Relaxed structures from a DFT study of Y on Ga's site in GaP (F-43m)

They can include metastable forms and reference structures, such as a clean host or a free molecule. Learned potentials proposed many of the starting structures, and made any amorphous part.

A periodic cell (Ga26P27Y, charge +2), relaxed in DD-RSH-CAM:
54
Lattice="-8.178 0 8.178 0 8.178 8.178 -8.178 8.178 0" pbc="T T T"
Ga -5.493 2.92 2.686
Ga -2.864 0.316 2.858
Ga -8.232 5.45 2.91
P -4.088 4.181 4.09
P -6.824 6.862 4.125
P -9.527 9.65 4.186
Ga -5.317 0.32 5.321
Ga -8.182 2.637 5.548
Ga -2.682 2.923 5.494
Ga -10.855 5.43 5.503
Ga -5.479 5.475 5.477
Ga -8.186 8.21 5.49
P -6.823 4.074 6.822
P -9.525 6.825 6.831
P -4.129 6.864 6.822
P -6.832 9.603 6.828
P -12.165 9.655 6.833
P -9.47 12.486 6.885
Ga -13.446 5.45 8.126
Ga -10.809 2.638 8.176
Ga -5.543 2.644 8.18
Ga -8.179 5.435 8.177
Ga -2.907 5.458 8.232
Ga -10.864 8.211 8.172
Ga -5.495 8.211 8.182
Ga -8.179 10.982 8.176
Y -8.169 15.421 8.185
P -15.104 9.361 9.425
P -9.533 4.074 9.534
P -6.832 6.825 9.524
P -12.227 6.861 9.533
P -9.526 9.604 9.526
P -4.191 9.652 9.522
P -6.883 12.479 9.473
P -12.353 12.167 9.555
P -10.017 14.841 10.02
Ga -8.176 2.64 10.81
Ga -5.502 5.432 10.853
Ga -10.876 5.474 10.879
Ga -13.649 8.205 10.882
Ga -8.172 8.211 10.863
Ga -10.92 10.891 10.921
P -9.532 6.865 12.23
P -6.832 9.651 12.169
P -14.979 12.165 12.178
P -12.266 9.511 12.269
P -12.269 14.909 12.27
P -9.554 12.165 12.357
Ga -8.121 5.456 13.446
Ga -13.614 10.891 13.613
Ga -10.881 8.206 13.655
P -14.51 14.839 14.515
P -12.179 12.164 14.98
P -9.422 9.353 15.116

A periodic cell (Ga26P27Y, charge -2), relaxed in DD-RSH-CAM:
54
Lattice="-8.178 0 8.178 0 8.178 8.178 -8.178 8.178 0" pbc="T T T"
Ga -0.156 2.656 2.758
P -4.095 4.098 4.088
P -6.83 6.823 4.059
P -9.635 9.488 4.106
Ga -5.444 5.487 5.447
Ga -8.211 8.16 5.438
Ga -10.921 10.876 5.449
Ga -8.159 13.616 5.485
P -12.267 9.482 6.736
P -6.801 4.103 6.778
P -9.556 6.781 6.798
P -4.058 6.822 6.828
P -6.831 9.524 6.798
P -9.559 12.258 6.801
Ga -5.383 2.697 8.043
Ga -10.917 8.156 8.15
Ga -8.19 5.419 8.171
Ga -5.455 8.173 8.172
Ga -8.197 10.896 8.159
Ga -10.852 13.637 8.201
Y -15.884 8.582 8.636
P -12.294 6.812 9.524
P -6.828 6.797 9.527
P -9.557 9.523 9.525
P -4.092 9.54 9.537
P -12.25 12.267 9.457
P -6.831 12.265 9.526
P -9.524 15.025 9.504
P -9.584 4.103 9.551
P -14.433 10.148 10.086
Ga -10.907 5.481 10.913
Ga -8.185 8.17 10.901
Ga -10.938 10.901 10.877
Ga -5.46 10.904 10.896
Ga -13.681 13.522 10.86
Ga -8.229 13.633 10.867
Ga -10.927 16.275 10.874
Ga -13.538 8.179 10.985
P -9.56 12.268 12.24
P -12.329 14.937 12.213
P -9.529 6.819 12.297
P -6.82 9.541 12.263
P -15.093 12.242 12.256
P -12.179 9.522 12.353
Ga -13.665 10.901 13.585
Ga -8.202 10.923 13.613
Ga -10.938 13.618 13.598
Ga -13.674 16.271 13.611
Ga -10.807 8.206 13.723
P -9.486 9.609 15.046
P -12.297 12.261 14.969
P -15.039 15.001 15.001
Ga -10.92 10.921 16.33
Ga -13.668 13.627 16.303

A periodic cell (Ga26P27Y, charge -4), relaxed in DD-RSH-CAM:
54
Lattice="-8.178 0 8.178 0 8.178 8.178 -8.178 8.178 0" pbc="T T T"
Ga -2.848 2.721 0.15
P -6.819 6.807 4.037
P -4.089 4.102 4.066
P -9.536 9.528 4.082
Ga -7.982 2.603 5.408
Ga -2.713 2.738 5.444
Ga -5.468 5.461 5.449
Ga -8.169 8.144 5.44
Ga -2.418 8.044 5.763
P -6.752 4.047 6.807
P -9.524 6.761 6.818
P -4.133 6.775 6.831
P -12.257 9.534 6.796
P -6.81 9.521 6.819
P -9.536 12.319 6.801
Ga -8.175 5.345 8.159
Ga -5.469 8.119 8.188
Ga -10.902 8.151 8.166
Ga -13.594 10.892 8.246
Ga -8.179 10.926 8.158
Ga -10.89 13.675 8.233
P -9.467 15.112 9.397
P -6.794 6.717 9.541
P -12.301 6.814 9.522
P -9.518 9.522 9.526
P -6.813 12.311 9.503
P -9.535 4.046 9.588
P -14.946 9.538 9.575
P -4.12 9.46 9.614
P -12.182 12.218 9.598
Ga -8.244 13.694 10.787
Ga -10.886 5.474 10.881
Ga -8.137 8.129 10.864
Ga -13.574 8.242 10.948
Ga -16.269 10.892 10.932
Ga -5.447 10.903 10.855
Ga -13.565 13.575 10.947
Ga -10.853 16.243 10.892
Ga -10.846 10.841 11.016
P -9.506 6.803 12.209
P -6.691 9.472 12.179
P -9.368 12.244 12.228
P -14.928 12.235 12.335
P -12.175 14.91 12.335
P -12.128 9.4 12.391
Ga -8.114 5.515 13.63
Ga -13.621 16.257 13.644
Ga -13.514 10.841 13.657
Ga -10.819 13.426 13.68
P -10.138 10.428 14.425
P -15.151 15.172 15.031
P -12.345 12.308 15.11
Y -8.674 8.951 15.899
Ga -13.765 13.756 16.259

A periodic cell (Ga26P27Y, charge -3, net moment 1 μB), relaxed in DD-RSH-CAM:
54
Lattice="-8.178 0 8.178 0 8.178 8.178 -8.178 8.178 0" pbc="T T T"
Ga -2.789 2.764 0.104
P -6.819 6.805 4.049
P -4.088 4.093 4.074
P -9.53 9.533 4.09
Ga -8.05 2.777 5.363
Ga -5.466 5.453 5.448
Ga -8.164 8.152 5.447
Ga -10.89 10.912 5.45
Ga -2.42 7.978 5.752
P -6.752 4.055 6.833
P -9.516 6.772 6.825
P -4.147 6.768 6.843
P -12.249 9.534 6.812
P -6.809 9.533 6.819
P -9.539 12.313 6.801
Ga -8.159 5.388 8.183
Ga -5.467 8.142 8.187
Ga -10.893 8.153 8.179
Ga -8.183 10.927 8.158
Ga -10.905 13.652 8.223
Ga -13.587 10.878 8.254
P -9.529 15.099 9.428
P -12.292 6.808 9.525
P -9.52 9.533 9.533
P -6.822 12.296 9.522
P -9.511 4.055 9.589
P -6.785 6.756 9.556
P -14.932 9.517 9.589
P -4.103 9.5 9.582
P -12.201 12.216 9.602
Ga -8.231 13.72 10.78
Ga -10.893 5.457 10.876
Ga -8.154 8.144 10.876
Ga -16.268 10.878 10.931
Ga -5.457 10.894 10.881
Ga -13.58 13.578 10.939
Ga -10.876 16.286 10.907
Ga -13.563 8.22 10.962
Ga -10.872 10.827 11.006
P -9.498 6.775 12.199
P -6.754 9.5 12.239
P -9.445 12.31 12.186
P -14.92 12.217 12.317
P -12.203 14.934 12.314
P -12.122 9.381 12.399
Ga -13.516 10.828 13.645
Ga -16.296 13.653 13.613
Ga -13.606 16.286 13.641
Ga -10.845 13.498 13.671
P -10.106 10.332 14.396
P -15.08 15.091 14.989
P -12.327 12.306 15.074
Y -8.596 8.826 15.906
Ga -13.733 13.712 16.294
